Relaxed structures: TiSn2S4Se2

Sheets with different numbers of (001) layers were taken from layered TiSn2S4Se2, stacked as in the bulk. Indices refer to the conventional cell of the ordered crystal (C2/m). Each sheet stands free in vacuum, and its atoms and in-plane lattice relaxed.

A sheet of TiSn2S4Se2 (C2/m), 1 layer, relaxed in PBE+D3(BJ) (VASP):
9
Lattice="9.6956 0.0108 0 -0.6711 3.5338 0 0 0 16.134" pbc="T T F"
Se 8.108 3.37 6.461
S 5.163 0.981 6.561
S 1.659 2.146 6.678
Sn 5.918 2.955 8.015
Sn 3.106 0.59 8.119
Ti -0.336 1.767 8.067
S 7.366 1.399 9.456
S 3.862 2.564 9.573
Se 0.917 0.174 9.673

A sheet of TiSn2S4Se2 (C2/m), 2 layers, relaxed in PBE+D3(BJ) (VASP):
18
Lattice="9.6766 0.0025 0 -0.6729 3.5428 0 0 0 21.8835" pbc="T T F"
S 5.182 0.984 6.447
Se 8.14 3.381 6.441
S 1.631 2.145 6.616
Sn 5.935 2.962 7.9
Sn 3.131 0.595 7.986
Ti -0.336 1.771 8.117
S 7.324 1.391 9.404
S 3.871 2.57 9.451
Se 0.969 0.184 9.633
Se 7.926 3.341 12.251
S 5.025 0.954 12.433
S 1.571 2.134 12.48
Ti 9.231 1.753 13.767
Sn 5.764 2.93 13.897
Sn 2.961 0.562 13.983
S 7.264 1.38 15.268
Se 0.755 0.143 15.442
S 3.713 2.54 15.437
